Relaxed structures: La5Y3Sb8

Biaxial strain was applied to La5Y3Sb8 in the (0001) plane. Positive strain is tensile. Indices refer to the conventional cell of the ordered crystal (R-3m). On the cubic axes of the simpler crystal in which Y and La aren't told apart, (0001) is of the type {111}. The atoms and the rest of the lattice relaxed, so that the only stress is the imposed one.

La5Y3Sb8 (R-3m), relaxed in PBEsol (VASP):
{"group": "R-3m", "cell": {"a": 8.962, "c": 21.866}, "sites": [["La", "3a", 0, 0, 0], ["La", "3b", 0, 0, 0.5], ["La", "9d", 0, 0.5, 0.5], ["Sb", "6c", 0, 0, 0.2543], ["Sb", "18h", 0.0059, 0.503, 0.253], ["Y", "9e", 0, 0.5, 0]]}

La5Y3Sb8 (R-3m), relaxed in vdW-DF3-opt1 (Quantum ESPRESSO):
{"group": "R-3m", "cell": {"a": 8.986, "c": 21.94}, "sites": [["La", "3a", 0, 0, 0], ["La", "3b", 0, 0, 0.5], ["La", "9d", 0, 0.5, 0.5], ["Sb", "6c", 0, 0, 0.2545], ["Sb", "18h", 0.0062, 0.5031, 0.2531], ["Y", "9e", 0, 0.5, 0]]}

La5Y3Sb8 (R-3m), relaxed in HSE06 (VASP):
{"group": "R-3m", "cell": {"a": 9.059, "c": 22.159}, "sites": [["La", "3a", 0, 0, 0], ["La", "3b", 0, 0, 0.5], ["La", "9d", 0, 0.5, 0.5], ["Sb", "6c", 0, 0, 0.2544], ["Sb", "18h", 0.0059, 0.5029, 0.2529], ["Y", "9e", 0, 0.5, 0]]}

La5Y3Sb8 (R-3m), +0.75% biaxial strain in the (0001) plane, relaxed in r2SCAN (VASP):
{"group": "R-3m", "cell": {"a": 9.169, "c": 22.111}, "sites": [["La", "3a", 0, 0, 0], ["La", "3b", 0, 0, 0.5], ["La", "9d", 0, 0.5, 0.5], ["Sb", "6c", 0, 0, 0.2542], ["Sb", "18h", 0.0058, 0.5029, 0.2529], ["Y", "9e", 0, 0.5, 0]]}

La5Y3Sb8 (R-3m), +0.75% biaxial strain in the (0001) plane, relaxed in PBEsol (VASP):
{"group": "R-3m", "cell": {"a": 9.029, "c": 21.678}, "sites": [["La", "3a", 0, 0, 0], ["La", "3b", 0, 0, 0.5], ["La", "9d", 0, 0.5, 0.5], ["Sb", "6c", 0, 0, 0.2543], ["Sb", "18h", 0.0059, 0.503, 0.253], ["Y", "9e", 0, 0.5, 0]]}

La5Y3Sb8 (R-3m), +0.75% biaxial strain in the (0001) plane, relaxed in vdW-DF3-opt1 (Quantum ESPRESSO):
{"group": "R-3m", "cell": {"a": 9.054, "c": 21.755}, "sites": [["La", "3a", 0, 0, 0], ["La", "3b", 0, 0, 0.5], ["La", "9d", 0, 0.5, 0.5], ["Sb", "6c", 0, 0, 0.2545], ["Sb", "18h", 0.0062, 0.5031, 0.2531], ["Y", "9e", 0, 0.5, 0]]}

La5Y3Sb8 (R-3m), +0.75% biaxial strain in the (0001) plane, relaxed in HSE06 (VASP):
{"group": "R-3m", "cell": {"a": 9.128, "c": 22.004}, "sites": [["La", "3a", 0, 0, 0], ["La", "3b", 0, 0, 0.5], ["La", "9d", 0, 0.5, 0.5], ["Sb", "6c", 0, 0, 0.2543], ["Sb", "18h", 0.0059, 0.5029, 0.2529], ["Y", "9e", 0, 0.5, 0]]}

La5Y3Sb8 (R-3m), +1.5% biaxial strain in the (0001) plane, relaxed in r2SCAN (VASP):
{"group": "R-3m", "cell": {"a": 9.237, "c": 21.957}, "sites": [["La", "3a", 0, 0, 0], ["La", "3b", 0, 0, 0.5], ["La", "9d", 0, 0.5, 0.5], ["Sb", "6c", 0, 0, 0.2542], ["Sb", "18h", 0.0058, 0.5029, 0.2529], ["Y", "9e", 0, 0.5, 0]]}

La5Y3Sb8 (R-3m), +1.5% biaxial strain in the (0001) plane, relaxed in PBEsol (VASP):
{"group": "R-3m", "cell": {"a": 9.097, "c": 21.504}, "sites": [["La", "3a", 0, 0, 0], ["La", "3b", 0, 0, 0.5], ["La", "9d", 0, 0.5, 0.5], ["Sb", "6c", 0, 0, 0.2542], ["Sb", "18h", 0.0059, 0.503, 0.253], ["Y", "9e", 0, 0.5, 0]]}

La5Y3Sb8 (R-3m), +1.5% biaxial strain in the (0001) plane, relaxed in vdW-DF3-opt1 (Quantum ESPRESSO):
{"group": "R-3m", "cell": {"a": 9.121, "c": 21.585}, "sites": [["La", "3a", 0, 0, 0], ["La", "3b", 0, 0, 0.5], ["La", "9d", 0, 0.5, 0.5], ["Sb", "6c", 0, 0, 0.2544], ["Sb", "18h", 0.0062, 0.5031, 0.2531], ["Y", "9e", 0, 0.5, 0]]}

La5Y3Sb8 (R-3m), +1.5% biaxial strain in the (0001) plane, relaxed in HSE06 (VASP):
{"group": "R-3m", "cell": {"a": 9.196, "c": 21.85}, "sites": [["La", "3a", 0, 0, 0], ["La", "3b", 0, 0, 0.5], ["La", "9d", 0, 0.5, 0.5], ["Sb", "6c", 0, 0, 0.2543], ["Sb", "18h", 0.0058, 0.5029, 0.2529], ["Y", "9e", 0, 0.5, 0]]}

La5Y3Sb8 (R-3m), +2.25% biaxial strain in the (0001) plane, relaxed in r2SCAN (VASP):
{"group": "R-3m", "cell": {"a": 9.305, "c": 21.802}, "sites": [["La", "3a", 0, 0, 0], ["La", "3b", 0, 0, 0.5], ["La", "9d", 0, 0.5, 0.5], ["Sb", "6c", 0, 0, 0.2541], ["Sb", "18h", 0.0058, 0.5029, 0.2529], ["Y", "9e", 0, 0.5, 0]]}

La5Y3Sb8 (R-3m), +2.25% biaxial strain in the (0001) plane, relaxed in PBEsol (VASP):
{"group": "R-3m", "cell": {"a": 9.164, "c": 21.328}, "sites": [["La", "3a", 0, 0, 0], ["La", "3b", 0, 0, 0.5], ["La", "9d", 0, 0.5, 0.5], ["Sb", "6c", 0, 0, 0.2542], ["Sb", "18h", 0.0059, 0.5029, 0.253], ["Y", "9e", 0, 0.5, 0]]}

La5Y3Sb8 (R-3m), +2.25% biaxial strain in the (0001) plane, relaxed in vdW-DF3-opt1 (Quantum ESPRESSO):
{"group": "R-3m", "cell": {"a": 9.189, "c": 21.414}, "sites": [["La", "3a", 0, 0, 0], ["La", "3b", 0, 0, 0.5], ["La", "9d", 0, 0.5, 0.5], ["Sb", "6c", 0, 0, 0.2544], ["Sb", "18h", 0.0061, 0.5031, 0.2531], ["Y", "9e", 0, 0.5, 0]]}

La5Y3Sb8 (R-3m), +2.25% biaxial strain in the (0001) plane, relaxed in HSE06 (VASP):
{"group": "R-3m", "cell": {"a": 9.264, "c": 21.699}, "sites": [["La", "3a", 0, 0, 0], ["La", "3b", 0, 0, 0.5], ["La", "9d", 0, 0.5, 0.5], ["Sb", "6c", 0, 0, 0.2542], ["Sb", "18h", 0.0058, 0.5029, 0.2529], ["Y", "9e", 0, 0.5, 0]]}

La5Y3Sb8 (R-3m), +2.25% biaxial strain in the (0001) plane, other dimensions held, relaxed in r2SCAN (VASP):
{"group": "R-3m", "cell": {"a": 9.305, "c": 22.265}, "sites": [["La", "3a", 0, 0, 0], ["La", "3b", 0, 0, 0.5], ["La", "9d", 0, 0.5, 0.5], ["Sb", "6c", 0, 0, 0.2542], ["Sb", "18h", 0.0057, 0.5029, 0.2529], ["Y", "9e", 0, 0.5, 0]]}

La5Y3Sb8 (R-3m), +2.25% biaxial strain in the (0001) plane, other dimensions held, relaxed in PBEsol (VASP):
{"group": "R-3m", "cell": {"a": 9.164, "c": 21.866}, "sites": [["La", "3a", 0, 0, 0], ["La", "3b", 0, 0, 0.5], ["La", "9d", 0, 0.5, 0.5], ["Sb", "6c", 0, 0, 0.2542], ["Sb", "18h", 0.0058, 0.5029, 0.2529], ["Y", "9e", 0, 0.5, 0]]}

La5Y3Sb8 (R-3m), +2.25% biaxial strain in the (0001) plane, other dimensions held, relaxed in vdW-DF3-opt1 (Quantum ESPRESSO):
{"group": "R-3m", "cell": {"a": 9.189, "c": 21.941}, "sites": [["La", "3a", 0, 0, 0], ["La", "3b", 0, 0, 0.5], ["La", "9d", 0, 0.5, 0.5], ["Sb", "6c", 0, 0, 0.2544], ["Sb", "18h", 0.006, 0.503, 0.253], ["Y", "9e", 0, 0.5, 0]]}

La5Y3Sb8 (R-3m), +2.25% biaxial strain in the (0001) plane, other dimensions held, relaxed in HSE06 (VASP):
{"group": "R-3m", "cell": {"a": 9.264, "c": 22.16}, "sites": [["La", "3a", 0, 0, 0], ["La", "3b", 0, 0, 0.5], ["La", "9d", 0, 0.5, 0.5], ["Sb", "6c", 0, 0, 0.2543], ["Sb", "18h", 0.0058, 0.5029, 0.2529], ["Y", "9e", 0, 0.5, 0]]}
